Hexagonal DyNi6Sn6 from first principles

The starting structure is that of TbMn6Sn6 (P6/mmm), with Tb replaced by Dy, and Mn replaced by Ni.

Method
VASP relaxed the atoms and the lattice in PBE, with PBE PAW potentials (Ni_pv, Sn_d, Dy_3), a 520 eV cutoff, Gaussian smearing of 0.1 eV and 6×6×3 k-points along the computed cell's own vectors. The spins are collinear and spin–orbit coupling is left out, so no moment has an orbital part. An atom's moment is the part within a sphere round it, so the atoms' moments needn't add up to the cell's.

Computing times, on virtual CPUs of a shared server
Method | k-points | Work | Runs | Total CPU time
PBE (VASP) | 6×6×3 | 1 cell of 13 atoms, relaxed | 5 | 5.4 h
A total includes any relaxation, mostly from another method's geometry, and further runs for band edges, spin states, other properties or references, whose cells and meshes can differ.

The 4f electrons of Dy are frozen in the core, as in Dy³⁺, so no computed moment includes theirs. By Hund's rules the free ion has 10 μB, from spin and orbit together, and a crystal's field can lower that. The PBE formation energy is against the pure elements, each relaxed by the same method, and has no fitted corrections. In a test on known compounds, such values lay typically 0.05 eV per atom from measured enthalpies, and over 0.18 in one case of ten. It doesn't show whether the crystal is stable against other compounds.

Results
Property | Method and value
Net spin moment of the 13-atom cell, without the 4f electrons of Dy | PBE gives 0.00 μB
Formation energy | PBE gives −0.288 eV/atom
Volume | PBE gives 17.02 Å³ per atom

In PBE the state given has no atom with a moment of 0.1 μB or more, and no gap or one of under 0.1 eV. Its spins started with sizes of 1.5 μB on Ni. The crystal was first relaxed from a start with parallel spins, and two other patterns of signs were then tried at that geometry. Both ended with much the same moments as the first. An order that wasn't tried may lie lower. The relaxation kept the symmetry of the atoms and their starting spins. Any distortions of under 0.02 Å were then averaged out.

Structure
The crystal is hexagonal (P6/mmm). Its 13-atom cell in POSCAR format:
DyNi6Sn6
1.0
5.4404 0 0
-2.7202 4.7116 0
0 0 8.6303
Ni Sn Dy
6 6 1
Direct
0.5 0 0.7526
0.5 0.5 0.7526
0 0.5 0.7526
0.5 0 0.2474
0.5 0.5 0.2474
0 0.5 0.2474
0.3333 0.6667 0
0.6667 0.3333 0
0.3333 0.6667 0.5
0.6667 0.3333 0.5
0 0 0.6638
0 0 0.3362
0 0 0

Spin moments in μB, without the 4f electrons of Dy, in the same order of atoms:
PBE: 0.00 0.00 0.00 0.00 0.00 0.00 0.00 0.00 0.00 0.00 0.00 0.00 0.00